Computed properties of BeHgZnTe3 (P3m1)

The starting structure is that of ZnTe (F-43m), with 1/3 of the Zn replaced by Be and 1/3 of the Zn replaced by Hg in one ordered arrangement.

How was it computed?
The geometry is from PBEsol (VASP, 450 eV cutoff) under symmetry constraints. Single-point runs followed with G0W0@PBE (VASP). Values from the machine-learned potential PET-OMAD-S follow a separate relaxation.

Computing times, on virtual CPUs of a shared server
Method | k-points | One run
PBEsol (VASP) | 7×7×2 | not given
r2SCAN (GPAW) | 7×7×2 | 2.8 min on 2 CPUs
HSE06@PBE (GPAW) | 4×4×1 | 29 s on 2 CPUs
G0W0@PBE (VASP) | 3×3×1 | not given
PET-OMAD-S | n/a | under 1 s on 1 CPU
One run is the wall time to compute the 6-atom cell from scratch, at fixed geometry with those k-points, plus any analysis of its bands, orbitals and charges, which differs between methods.

The G0W0@PBE gap is rough, as its k-mesh is coarse. Spin-orbit coupling is left out of the properties listed below, though the crystal holds Hg and Te.

Where are the atoms?
Trigonal, P3m1 (No. 156), with a = 4.279 Å, c = 10.613 Å
Be 1c (2/3, 1/3, 0.1732)
Zn 1a (0, 0, 0.4864)
Te 1a (0, 0, 0.7316), 1c (2/3, 1/3, 0.4018), 1b (1/3, 2/3, 0.1089)
Hg 1b (1/3, 2/3, 0.8481)

Be has 4 Te at 2.43 to 2.56 Å; Zn has 4 Te at 2.60 to 2.63 Å; Hg has 4 Te at 2.76 to 2.77 Å.

What does the calculation predict?
Property | Method and value
Band gap (eV) | PBEsol gives 0.50, G0W0@PBE gives 1.20
Formation energy (eV/atom) | PBEsol gives −0.234, PET-OMAD-S gives −0.239
Volume per atom (Å³) | PBEsol gives 28.05, PET-OMAD-S gives 28.04
Bulk modulus (GPa) | PBEsol gives 49, PET-OMAD-S gives 47
Harmonic-mean electron mass (m_e) | PBEsol gives 0.064
Harmonic-mean hole mass (m_e) | PBEsol gives 0.15

In PBEsol the gap is direct; the valence edge is mainly Te p; the conduction edge is mainly Te s, Hg s and Zn s.

What is known of its stability?
At 0 K, PBEsol finds no imaginary vibration at the zone centre, though PET-OMAD-S finds a vibration that is very soft or unstable.